Relaxed structures: BaMg2Ge2

Films of BaMg2Ge2 with (100) faces were cut to different thicknesses. Each has the bulk's composition, and bare surfaces. The in-plane lattice was held at the bulk's, and all atoms relaxed.

BaMg2Ge2 (I4/mmm), relaxed in PBEsol (GPAW):
{"group": "I4/mmm", "cell": {"a": 4.629, "c": 11.354}, "sites": [["Ba", "2a", 0, 0, 0], ["Ge", "4e", 0, 0, 0.3853], ["Mg", "4d", 0, 0.5, 0.25]]}

BaMg2Ge2 (I4/mmm), relaxed in rVV10 (our DFT code):
{"group": "I4/mmm", "cell": {"a": 4.687, "c": 11.61}, "sites": [["Ba", "2a", 0, 0, 0], ["Ge", "4e", 0, 0, 0.3835], ["Mg", "4d", 0, 0.5, 0.25]]}

The (100) surface of BaMg2Ge2 (I4/mmm), 4.6 Å film, relaxed in r2SCAN (our DFT code):
10
Lattice="11.374 0 0 0 4.6639 0 0 0 15.3116" pbc="T T F"
Ba 5.687 2.332 6.24
Mg 2.441 0 6.526
Mg 8.933 0 6.526
Ge 1.243 2.332 6.992
Ge 10.131 2.332 6.992
Ge 4.444 0 8.32
Ge 6.93 0 8.32
Mg 3.246 2.332 8.786
Mg 8.128 2.332 8.786
Ba 0 0 9.071

The (100) surface of BaMg2Ge2 (I4/mmm), 4.6 Å film, relaxed in PBEsol (GPAW):
10
Lattice="11.3507 0 0 0 4.6299 0 0 0 15.3116" pbc="T T F"
Ba 5.675 2.315 6.316
Mg 2.483 0 6.489
Mg 8.868 0 6.489
Ge 1.249 2.315 6.945
Ge 10.102 2.315 6.945
Ge 4.427 0 8.366
Ge 6.924 0 8.366
Mg 3.192 2.315 8.823
Mg 8.158 2.315 8.823
Ba 0 0 8.995

The (100) surface of BaMg2Ge2 (I4/mmm), 4.6 Å film, relaxed in rVV10 (our DFT code):
10
Lattice="11.6112 0 0 0 4.6871 0 0 0 15.3116" pbc="T T F"
Ba 5.806 2.344 6.299
Mg 2.543 0 6.449
Mg 9.068 0 6.449
Ge 1.29 2.344 6.937
Ge 10.322 2.344 6.937
Ge 4.516 0 8.374
Ge 7.095 0 8.374
Mg 3.263 2.344 8.862
Mg 8.349 2.344 8.862
Ba 0 0 9.012

The (100) surface of BaMg2Ge2 (I4/mmm), 6.9 Å film, relaxed in r2SCAN (our DFT code):
15
Lattice="11.374 0 0 0 4.6639 0 0 0 17.6231" pbc="T T F"
Mg 2.517 0 6.41
Mg 8.857 0 6.41
Ge 1.248 2.332 6.487
Ge 10.126 2.332 6.487
Ba 5.687 2.332 6.607
Ba 0 0 8.812
Ge 4.313 0 8.812
Ge 7.061 0 8.812
Mg 2.723 2.332 8.812
Mg 8.652 2.332 8.812
Ba 5.687 2.332 11.016
Ge 1.248 2.332 11.137
Ge 10.126 2.332 11.137
Mg 2.517 0 11.213
Mg 8.857 0 11.213

The (100) surface of BaMg2Ge2 (I4/mmm), 6.9 Å film, relaxed in PBEsol (GPAW):
15
Lattice="11.3507 0 0 0 4.6299 0 0 0 17.6231" pbc="T T F"
Mg 2.557 0 6.449
Mg 8.793 0 6.449
Ge 1.241 2.315 6.484
Ge 10.109 2.315 6.484
Ba 5.675 2.315 6.62
Ba 0 0 8.812
Ge 4.321 0 8.812
Ge 7.03 0 8.812
Mg 2.707 2.315 8.812
Mg 8.644 2.315 8.812
Ba 5.675 2.315 11.004
Ge 1.241 2.315 11.139
Ge 10.109 2.315 11.139
Mg 2.557 0 11.174
Mg 8.793 0 11.174

The (100) surface of BaMg2Ge2 (I4/mmm), 6.9 Å film, relaxed in rVV10 (our DFT code):
15
Lattice="11.6112 0 0 0 4.6871 0 0 0 17.6231" pbc="T T F"
Mg 2.6 0 6.368
Mg 9.011 0 6.368
Ge 1.275 2.344 6.435
Ge 10.337 2.344 6.435
Ba 5.806 2.344 6.607
Ba 0 0 8.812
Ge 4.383 0 8.812
Ge 7.229 0 8.812
Mg 2.753 2.344 8.812
Mg 8.858 2.344 8.812
Ba 5.806 2.344 11.016
Ge 1.275 2.344 11.188
Ge 10.337 2.344 11.188
Mg 2.6 0 11.255
Mg 9.011 0 11.255

The (100) surface of BaMg2Ge2 (I4/mmm), 9.2 Å film, relaxed in r2SCAN (our DFT code):
20
Lattice="11.374 0 0 0 4.6639 0 0 0 19.9347" pbc="T T F"
Mg 2.446 0 6.443
Mg 8.928 0 6.443
Ge 1.253 2.332 6.615
Ba 5.687 2.332 6.561
Ge 10.121 2.332 6.615
Ge 4.313 0 8.573
Ge 7.061 0 8.573
Mg 2.781 2.332 8.841
Mg 8.593 2.332 8.841
Ba 0 0 8.952
Ba 5.687 2.332 10.983
Mg 2.906 0 11.093
Mg 8.468 0 11.093
Ge 1.374 2.332 11.362
Ge 10 2.332 11.362
Ge 4.434 0 13.319
Ge 6.94 0 13.319
Ba 0 0 13.373
Mg 3.241 2.332 13.492
Mg 8.133 2.332 13.492

The (100) surface of BaMg2Ge2 (I4/mmm), 9.2 Å film, relaxed in PBEsol (GPAW):
20
Lattice="11.3507 0 0 0 4.6299 0 0 0 19.9347" pbc="T T F"
Mg 2.487 0 6.46
Mg 8.863 0 6.46
Ge 1.247 2.315 6.613
Ba 5.675 2.315 6.579
Ge 10.104 2.315 6.613
Ge 4.32 0 8.591
Ge 7.031 0 8.591
Ba 0 0 8.944
Mg 2.772 2.315 8.856
Mg 8.578 2.315 8.856
Ba 5.675 2.315 10.99
Mg 2.903 0 11.078
Mg 8.448 0 11.078
Ge 1.356 2.315 11.344
Ge 9.995 2.315 11.344
Ge 4.428 0 13.321
Ge 6.922 0 13.321
Ba 0 0 13.355
Mg 3.188 2.315 13.475
Mg 8.163 2.315 13.475

The (100) surface of BaMg2Ge2 (I4/mmm), 9.2 Å film, relaxed in rVV10 (our DFT code):
20
Lattice="11.6112 0 0 0 4.6871 0 0 0 19.9347" pbc="T T F"
Mg 2.52 0 6.381
Mg 9.091 0 6.381
Ge 1.277 2.344 6.56
Ba 5.806 2.344 6.553
Ge 10.334 2.344 6.56
Ge 4.377 0 8.553
Ge 7.235 0 8.553
Mg 2.821 2.344 8.844
Mg 8.79 2.344 8.844
Ba 0 0 8.952
Ba 5.806 2.344 10.982
Mg 2.984 0 11.091
Mg 8.627 0 11.091
Ge 1.429 2.344 11.382
Ge 10.182 2.344 11.382
Ba 0 0 13.382
Ge 4.529 0 13.375
Ge 7.083 0 13.375
Mg 3.285 2.344 13.554
Mg 8.326 2.344 13.554
